Relaxed structures: Hf4SiCN2

One point defect at a time was put into Hf4SiCN2: Si-on-N antisite; C interstitial. The perfect cell has 24 atoms. Its lattice was held, and the atoms relaxed.

Hf4SiCN2 (C2/m), relaxed in PBE (VASP):
{"group": "C2/m", "cell": {"a": 10.801, "b": 3.185, "c": 7.035, "beta": 98.96}, "sites": [["C", "2a", 0, 0, 0], ["Hf", "4i", 0.1262, 0.5, 0.894], ["Hf", "4i", 0.1301, 0, 0.2836], ["N", "4i", 0.2415, 0.5, 0.1835], ["Si", "2d", 0, 0.5, 0.5]]}

A neutral Si-on-N antisite in Hf4SiCN2 (C2/m), 24-atom cell, relaxed in PBE (VASP):
24
Lattice="-1.0331 0 6.9588 5.4001 4.7769 -0.0487 -5.4001 4.7769 0.0487" pbc="T T T"
Hf -1.439 1.689 0.641
Hf -1.439 7.865 0.641
Hf -1.483 4.777 0.703
N -3.008 3.223 1.246
N -3.008 6.331 1.246
Hf 1.056 3.109 1.977
Hf -4.323 4.777 1.956
Hf 1.056 6.444 1.977
Si 3.08 4.777 2.318
Si -0.571 1.601 3.44
Si -0.609 4.777 3.445
Si -0.571 7.953 3.44
Hf -2.175 3.207 4.958
Hf 3.196 4.777 4.972
Hf -2.175 6.347 4.958
N 1.905 3.168 5.596
N -3.494 4.777 5.644
N 1.905 6.385 5.596
Hf 0.395 4.777 6.13
Hf 0.424 1.596 6.167
Hf 0.424 7.958 6.167
C -1.03 3.203 6.914
C 4.366 4.777 6.851
C -1.03 6.351 6.914

A neutral C interstitial in Hf4SiCN2 (C2/m), 24-atom cell, relaxed in PBE (VASP):
25
Lattice="-1.0331 0 6.9588 5.4001 4.7769 -0.0487 -5.4001 4.7769 0.0487" pbc="T T T"
C 5.381 4.769 -0.008
C -0.019 6.377 0.041
Hf -1.477 1.596 0.73
Hf -1.477 4.773 0.73
Hf -1.507 7.961 0.875
N 2.386 4.846 1.193
N -3.015 6.3 1.242
N -2.975 3.185 1.301
Hf -4.262 4.771 2.005
Hf 1.138 6.375 1.956
Hf 1.242 3.185 2.17
C -2.279 7.961 3.281
Si -0.552 1.552 3.475
Si -0.552 4.817 3.475
Si -0.463 7.961 3.517
Hf 3.169 4.721 4.927
Hf -2.194 3.185 4.956
Hf -2.231 6.425 4.975
N 1.914 6.383 5.644
N -3.487 4.763 5.692
N 1.902 3.185 5.806
Hf 0.401 1.592 6.237
Hf 0.401 4.777 6.237
Hf 0.393 7.961 6.211
C -1.069 3.185 6.906
